Relaxed structures: Sn4S7Se

In Sn4S7Se, every Sn atom was replaced by Ti, Zr or Hf. Each began in the structure of Sn4S7Se, and the atoms and the lattice relaxed within its symmetry.

Zr4S7Se (Pm), relaxed in PBE+D3(BJ) (VASP):
{"group": "Pm", "cell": {"a": 6.321, "b": 3.651, "c": 11.695, "beta": 90.04}, "sites": [["S", "1a", 0.0002, 0, 0.5013], ["S", "1a", 0.3336, 0, 0.7475], ["S", "1a", 0.6668, 0, 0.2529], ["S", "1a", 0, 0, 0.9953], ["S", "1b", 0.166, 0.5, 0.2524], ["S", "1b", 0.4998, 0.5, 0.501], ["S", "1b", 0.833, 0.5, 0.746], ["Se", "1b", 0.5009, 0.5, 0.0107], ["Zr", "1a", 0.333, 0, 0.3768], ["Zr", "1a", 0.6689, 0, 0.8681], ["Zr", "1b", 0.1646, 0.5, 0.871], ["Zr", "1b", 0.8333, 0.5, 0.3769]]}

Ti4S7Se (Pm), held on the lattice of Sn4S7Se, relaxed in PBE+D3(BJ) (VASP):
{"group": "Pm", "cell": {"a": 6.385, "b": 3.689, "c": 11.692, "beta": 90.01}, "sites": [["S", "1a", 0.0033, 0, 0.9822], ["S", "1a", 0.3347, 0, 0.7611], ["S", "1a", 0.6694, 0, 0.2662], ["S", "1a", 0.9972, 0, 0.4885], ["S", "1b", 0.1689, 0.5, 0.2649], ["S", "1b", 0.4985, 0.5, 0.4859], ["S", "1b", 0.8333, 0.5, 0.7608], ["Se", "1b", 0.5041, 0.5, 0.9985], ["Ti", "1a", 0.32, 0, 0.3913], ["Ti", "1a", 0.6596, 0, 0.8583], ["Ti", "1b", 0.1669, 0.5, 0.8806], ["Ti", "1b", 0.8441, 0.5, 0.3617]]}
